Computed properties of CuAsS2 (I-42d)

The starting structure is that of CuAsSe2 (I-42d), with Se replaced by S.

Method
Structure relaxed by PBEsol in the program VASP. Also run on that structure: mBJ (VASP). Relaxed separately: the machine-learned potential PET-MAD-S 1.6.

Computing times, on virtual CPUs of a shared server
Method | k-points | One run
PBEsol (VASP) | 7×7×7 | 4.3 min on 2 CPUs
mBJ (VASP) | 7×7×7 | 14 min on 4 CPUs
PET-MAD-S 1.6 | n/a | under 1 s on 1 CPU
One run is the wall time to compute the 8-atom cell from scratch, at fixed geometry with those k-points, plus any analysis of its bands, orbitals and charges, which differs between methods.

A machine-learned potential finds that this structure, once disturbed, distorts and gains at least 114 meV per atom. The formation energy's elemental references include the S8 molecule.

Structure
The crystal is tetragonal (I-42d). Its primitive cell in extended XYZ format, in Å:
8
Lattice="-2.715 2.715 5.5834 2.715 -2.715 5.5834 2.715 2.715 -5.5834" pbc="T T T"
S -1.174 1.357 6.979
S 1.357 1.541 -1.396
S 3.889 1.357 1.396
S 1.357 1.174 4.188
Cu 2.715 0 2.792
Cu 0 0 5.583
As 0 2.715 2.792
As 0 0 0

Cu has 4 S at 2.27 Å; As has 4 S at 2.48 Å.

Stability
At 0 K, PET-MAD-S 1.6 finds it unstable, with imaginary vibration at the zone centre (down to 169i cm⁻¹).

Properties
Band gap (eV): PBEsol gives 0.22, mBJ gives 0.58
Formation energy (eV/atom): PBEsol gives −0.018, PET-MAD-S 1.6 gives −0.077
Volume per atom (Å³): PBEsol gives 20.58, PET-MAD-S 1.6 gives 20.79